Crystal record: ZrTaRu2 (Fm-3m)

This crystal was modelled from ZrNbRu2 (Fm-3m) by replacing Nb by Ta.

r2SCAN: meta-GGA DFT (our DFT code), gave the structure
HSE06: hybrid DFT (our DFT code), relaxed for itself

Computing times, on virtual CPUs of a shared AMD EPYC server
Method | k-points | One run
r2SCAN (our DFT code) | 10×10×10 | 21 s on 1 CPU
TM (VASP) | 10×10×10 | not given
SCAN (GPAW) | 10×10×10 | not given
HSE06 (our DFT code) | 8×8×8 | 36 s on 4 CPUs
HISS (our DFT code) | 8×8×8 | 22 s on 4 CPUs
PBEsol+DMFT (w2dynamics) | 16×16×16 | not given
One run is the wall time to compute the 4-atom cell from scratch, at fixed geometry with those k-points, plus any analysis of its bands, orbitals and charges, which differs between methods. DMFT's k-points and times are for primitive cells, which can have fewer atoms, and one run covers its bands and all the iterations of its loop.

The plasma energy is the unscreened one, from the bands' slopes on the Fermi surface, which was sampled on a fine grid of its own, and not on the k-mesh. It is not the plasmon's energy, which is shifted by transitions between bands. Among metals that have been measured, Drude fits to optical data mostly come within 10% of such values for simple and noble metals. They are up to about 40% lower for transition metals and their compounds, and lower still for strongly correlated ones. Spin-orbit coupling can matter with Ta: in tests on metals with 5d elements, it lowered the plasma energy by 5% typically and 17% at most. The resistivity is only the part that phonons cause in a perfect, ordered crystal, by the Boltzmann equation with harmonic phonons and no thermal expansion. ABINIT's is scaled to our DFT code's PBEsol plasma energy. In tests, half of 74 compounds measured 1.1 to 2 times r2SCAN's value, or 1.2 to 2.1 times PBEsol's, in part from their defects. A quarter measured more, carbides often several times as much, and a few about a third less than was computed. Spin-orbit coupling is left out, and can matter with Ta: in tests with Ta, W, Re, Ir and Pt, leaving it out put the resistivity 4 to 36% low. HSE06 tends to make a metal's bands too wide and its moments too large, so a GGA is often nearer to measurement.

The crystal is cubic (Fm-3m). Its primitive cell in extended XYZ format, in Å:
4
Lattice="0 3.2018 3.2018 3.2018 0 3.2018 3.2018 3.2018 0" pbc="T T T"
Zr 0 0 0
Ta 3.202 3.202 3.202
Ru 1.601 1.601 1.601
Ru 4.803 4.803 4.803

At 0 K, r2SCAN finds no imaginary vibration in a supercell of 256 atoms.

Property | r2SCAN | HSE06
Formation energy (eV/atom) | −0.520 | −0.653
Volume per atom (Å³) | 16.41 | 16.26
Resistivity from phonons at 300 K (mean over directions), in μΩ cm | 31.9 | n/a
Drude plasma energy (mean over directions), in eV | 5.12 | n/a

It has no band gap in r2SCAN, and the states at the Fermi level are mainly Ru d and Ta d. It has none in HSE06 or HISS either. In ABINIT, PBEsol gives a resistivity from phonons at 300 K (mean over directions) of 37.4 μΩ cm (while in our DFT code it gives 34.4 μΩ cm). Dynamical mean-field theory (PBEsol+DMFT in w2dynamics; U = 4.7 eV and J = 0.62 eV on Ru d) describes the paramagnet at 600 K. Such results depend on U and J. The paramagnet is a Fermi liquid. It has a mass enhancement of 1.1 and no large unscreened d moment.